CaZrCu2 (P4/mmm)

CaZrCu2 was derived from CaZrIr2 (P4/mmm) by replacing Ir by Cu.

Method
Our DFT code relaxed the cell in r2SCAN, with our DFT code's soft PAW datasets, plane waves to 500 eV, Gaussian smearing of 0.1 eV. A copy was also relaxed with PBEsol (our DFT code).

Computing times, on virtual CPUs of a shared AMD EPYC server
Method | k-points | One run
r2SCAN (our DFT code) | 11×11×5 | 29 s on 1 CPU
PBEsol (our DFT code) | 11×11×5 | 15 s on 1 CPU
MS0 (VASP) | 11×11×5 | not given
r2SCAN+rVV10 (VASP) | 11×11×5 | not given
HSE06 (our DFT code) | 9×9×4 | 70 s on 2 CPUs
HSEsol (our DFT code) | 9×9×4 | 56 s on 2 CPUs
One run is the wall time to compute the 4-atom cell from scratch, at fixed geometry with those k-points, plus any analysis of its bands, orbitals and charges, which differs between methods.

The plasma energy is the unscreened one, from the bands' slopes on the Fermi surface, which was sampled on a fine grid of its own, and not on the k-mesh. It is not the plasmon's energy, which is shifted by transitions between bands. Among metals that have been measured, Drude fits to optical data mostly come within 10% of such values for simple and noble metals. They are up to about 40% lower for transition metals and their compounds, and lower still for strongly correlated ones. The mean over directions is a root mean square, and can be far from the value in any one direction: here the values in the basal plane and along c differ by a factor of up to 2.1. The product ρλ of resistivity and mean free path follows from the Fermi surface alone, which was sampled on a fine grid of its own, and not on the k-mesh. It assumes one mean free path λ for all electrons, and gives neither ρ nor λ by itself. The smaller it is, the less resistivity a thin film's or wire's surfaces add. As a guide to real films it is rough: among metals that have been measured, fits to resistivity against thickness match it for some, and are larger for most, at times tenfold. The mean over directions is a harmonic one, and can be far from the value in any one direction: here the values in the basal plane and along c differ by a factor of up to 3.7.

Structure
The crystal is tetragonal, P4/mmm (No. 123), with a = 3.377 Å, c = 6.880 Å. Its sites are Ca 1a (0, 0, 0); Zr 1b (0, 0, 1/2); Cu 2h (1/2, 1/2, 0.302).

Stability
At 0 K, PBEsol finds an imaginary vibration in a supercell of 128 atoms, which may only come from too few k-points, though PBEsol in the program GPAW finds no imaginary vibration at the zone centre.

Properties
Property | Method and value
Formation energy (eV/atom) | r2SCAN gives −0.071, PBEsol gives −0.069
Volume per atom (Å³) | r2SCAN gives 19.61, PBEsol gives 19.02
Drude plasma energy (mean over directions), in eV | r2SCAN gives 4.14, PBEsol gives 4.07
Resistivity times mean free path, ρλ (mean over directions), in 10⁻¹⁶ Ω m² | r2SCAN gives 12.7, PBEsol gives 11.4

It has no band gap in r2SCAN. It has none in HSE06 or HSEsol either.